Relaxed structures: Ca4NSbBr2

Hydrostatic pressure was applied to Ca4NSbBr2. The atoms and the lattice relaxed at each pressure.

Ca4NSbBr2 (I-4m2), at 1 GPa, relaxed in PBEsol (GPAW):
{"group": "I-4m2", "cell": {"a": 5.762, "c": 12.201}, "sites": [["Br", "2b", 0, 0, 0.5], ["Br", "2c", 0, 0.5, 0.25], ["Ca", "4e", 0, 0, 0.245], ["Ca", "4f", 0, 0.5, 0.5645], ["N", "2d", 0, 0.5, 0.75], ["Sb", "2a", 0, 0, 0]]}

Ca4NSbBr2 (I-4m2), at 2 GPa, relaxed in PBEsol (GPAW):
{"group": "I-4m2", "cell": {"a": 5.726, "c": 12.088}, "sites": [["Br", "2b", 0, 0, 0.5], ["Br", "2c", 0, 0.5, 0.25], ["Ca", "4e", 0, 0, 0.2459], ["Ca", "4f", 0, 0.5, 0.5632], ["N", "2d", 0, 0.5, 0.75], ["Sb", "2a", 0, 0, 0]]}

Ca4NSbBr2 (I-4m2), at 3 GPa, relaxed in PBEsol (GPAW):
{"group": "I-4m2", "cell": {"a": 5.693, "c": 11.985}, "sites": [["Br", "2b", 0, 0, 0.5], ["Br", "2c", 0, 0.5, 0.25], ["Ca", "4e", 0, 0, 0.2467], ["Ca", "4f", 0, 0.5, 0.5621], ["N", "2d", 0, 0.5, 0.75], ["Sb", "2a", 0, 0, 0]]}

Ca4NSbBr2 (I-4m2), at 4 GPa, relaxed in PBEsol (GPAW):
{"group": "I-4m2", "cell": {"a": 5.662, "c": 11.894}, "sites": [["Br", "2b", 0, 0, 0.5], ["Br", "2c", 0, 0.5, 0.25], ["Ca", "4e", 0, 0, 0.2473], ["Ca", "4f", 0, 0.5, 0.561], ["N", "2d", 0, 0.5, 0.75], ["Sb", "2a", 0, 0, 0]]}
